Relaxed structures: NaMoF6

In NaMoF6, every Mo atom was replaced by Cr or W. Each began in the structure of NaMoF6, and the atoms and the lattice relaxed within its symmetry.

NaMoF6 (Fm-3m), spin-polarized, relaxed in r2SCAN (VASP):
{"group": "Fm-3m", "cell": {"a": 8.272}, "sites": [["F", "24e", 0, 0, 0.2714], ["Mo", "4b", 0, 0, 0.5], ["Na", "4a", 0, 0, 0]]}

NaMoF6 (Fm-3m), spin-polarized, relaxed in PBEsol (VASP):
{"group": "Fm-3m", "cell": {"a": 8.345}, "sites": [["F", "24e", 0, 0, 0.2737], ["Mo", "4b", 0, 0, 0.5], ["Na", "4a", 0, 0, 0]]}

NaCrF6 (Fm-3m), spin-polarized, relaxed in PBEsol (VASP):
{"group": "Fm-3m", "cell": {"a": 8.11}, "sites": [["Cr", "4b", 0, 0, 0.5], ["F", "24e", 0, 0, 0.2816], ["Na", "4a", 0, 0, 0]]}

NaWF6 (Fm-3m), relaxed in PBEsol (VASP):
{"group": "Fm-3m", "cell": {"a": 8.373}, "sites": [["F", "24e", 0, 0, 0.2725], ["Na", "4a", 0, 0, 0], ["W", "4b", 0, 0, 0.5]]}

NaCrF6 (Fm-3m), held on the lattice of NaMoF6, spin-polarized, relaxed in r2SCAN (VASP):
{"group": "Fm-3m", "cell": {"a": 8.272}, "sites": [["Cr", "4b", 0, 0, 0.5], ["F", "24e", 0, 0, 0.2846], ["Na", "4a", 0, 0, 0]]}

NaCrF6 (Fm-3m), held on the lattice of NaMoF6, spin-polarized, relaxed in PBEsol (VASP):
{"group": "Fm-3m", "cell": {"a": 8.345}, "sites": [["Cr", "4b", 0, 0, 0.5], ["F", "24e", 0, 0, 0.2871], ["Na", "4a", 0, 0, 0]]}
